Monoclinic Ca2HgO2Br2 from first principles

The starting structure is a calculated one from the Alexandria database (agm004540106).

How was it computed?
r2SCAN: meta-GGA DFT (VASP), gave the structure
HSE06: hybrid DFT (VASP), at the r2SCAN geometry
PBEsol: plane-wave DFT (VASP), relaxed for itself

Computing times, on virtual CPUs of a shared Intel Xeon server
Method | k-points | One run
r2SCAN (VASP) | 7×7×7 | not given
r2SCAN (GPAW) | 7×7×7 | 24 min on 8 CPUs
PBEsol (VASP) | 7×7×7 | not given
MS2 (VASP) | 7×7×7 | not given
MGGAC (VASP) | 7×7×7 | not given
DD-RSH-CAM (VASP) | 4×4×4 | not given
HSE06 (VASP) | 4×4×4 | not given
One run is the wall time to compute the 7-atom cell from scratch, at fixed geometry with those k-points, plus any analysis of its bands, orbitals and charges, which differs between methods. One run of DD-RSH-CAM (VASP) leaves out the run for its permittivity.

A machine-learned potential finds that this structure, once disturbed, distorts and gains at least 32 meV per atom. Spin-orbit coupling is left out of the properties listed below, though the crystal holds Hg. The formation energy's elemental references include the Br2 molecule.

Where are the atoms?
The crystal is monoclinic (C2/m). Its primitive cell in POSCAR format:
Ca2HgO2Br2
1.0
0 -3.7787 0
-6.0378 1.8894 -0.0228
-1.1182 1.8894 -6.5517
O Ca Br Hg
2 2 2 1
Direct
0.8082 0.6855 0.9309
0.1918 0.3145 0.0691
0.8193 0.4129 0.2258
0.1807 0.5871 0.7742
0.5786 0.7744 0.3829
0.4214 0.2256 0.6171
0 0 0

Ca has 5 Br at 3.19 to 3.82 and 3 O at 2.28 to 2.33 Å.

What does the calculation predict?
Band gap (eV): r2SCAN gives 3.39, HSE06 gives 4.15, PBEsol gives 2.84
Formation energy (eV/atom): r2SCAN gives −2.174, PBEsol gives −2.024
Volume per atom (Å³): r2SCAN gives 21.34, PBEsol gives 20.70
Harmonic-mean electron mass (m_e): r2SCAN gives 0.526, PBEsol gives 0.477
Harmonic-mean hole mass (m_e): r2SCAN gives 1.15, PBEsol gives 1.10

In r2SCAN the gap is indirect; the valence edge is mainly Br p.

What is known of its stability?
At 0 K, the machine-learned potential MACE-MPA-0+D3(BJ) finds no imaginary vibration in a supercell of 56 atoms.